Relaxed structures: Al3Ni2

In Al3Ni2, every Al atom was replaced by Ga or Pt. Each began in the structure of Al3Ni2, and the atoms and the lattice relaxed within its symmetry.

Al3Ni2 (P-3m1), relaxed in vdW-DF2 (SIESTA):
{"group": "P-3m1", "cell": {"a": 4.123, "c": 5.022}, "sites": [["Al", "1a", 0, 0, 0], ["Al", "2d", "1/3", "2/3", 0.6485], ["Ni", "2d", "1/3", "2/3", 0.1512]]}

Ga3Ni2 (P-3m1), relaxed in vdW-DF2 (SIESTA):
{"group": "P-3m1", "cell": {"a": 4.254, "c": 5.073}, "sites": [["Ga", "1a", 0, 0, 0], ["Ga", "2d", "1/3", "2/3", 0.6344], ["Ni", "2d", "1/3", "2/3", 0.1351]]}

Pt3Ni2 (P-3m1), unstable to distortion according to a learned potential, relaxed in PBEsol (VASP):
{"group": "P-3m1", "cell": {"a": 4.052, "c": 4.999}, "sites": [["Ni", "2d", "1/3", "2/3", 0.1522], ["Pt", "1a", 0, 0, 0], ["Pt", "2d", "1/3", "2/3", 0.6452]]}

Pt3Ni2 (P-3m1), unstable to distortion according to a learned potential, relaxed in PBE (Quantum ESPRESSO):
{"group": "P-3m1", "cell": {"a": 4.113, "c": 5.078}, "sites": [["Ni", "2d", "1/3", "2/3", 0.1526], ["Pt", "1a", 0, 0, 0], ["Pt", "2d", "1/3", "2/3", 0.6457]]}

Pt3Ni2 (P-3m1), unstable to distortion according to a learned potential, relaxed in vdW-DF2 (SIESTA):
{"group": "P-3m1", "cell": {"a": 4.247, "c": 5.28}, "sites": [["Ni", "2d", "1/3", "2/3", 0.1544], ["Pt", "1a", 0, 0, 0], ["Pt", "2d", "1/3", "2/3", 0.6454]]}

Pt3Ni2 (P-3m1), held on the lattice of Al3Ni2, relaxed in PBEsol (VASP):
{"group": "P-3m1", "cell": {"a": 3.998, "c": 4.874}, "sites": [["Ni", "2d", "1/3", "2/3", 0.1513], ["Pt", "1a", 0, 0, 0], ["Pt", "2d", "1/3", "2/3", 0.6445]]}

Pt3Ni2 (P-3m1), held on the lattice of Al3Ni2, relaxed in PBE (Quantum ESPRESSO):
{"group": "P-3m1", "cell": {"a": 4.039, "c": 4.917}, "sites": [["Ni", "2d", "1/3", "2/3", 0.1514], ["Pt", "1a", 0, 0, 0], ["Pt", "2d", "1/3", "2/3", 0.6446]]}

Pt3Ni2 (P-3m1), held on the lattice of Al3Ni2, relaxed in vdW-DF2 (SIESTA):
{"group": "P-3m1", "cell": {"a": 4.123, "c": 5.022}, "sites": [["Ni", "2d", "1/3", "2/3", 0.1504], ["Pt", "1a", 0, 0, 0], ["Pt", "2d", "1/3", "2/3", 0.6421]]}
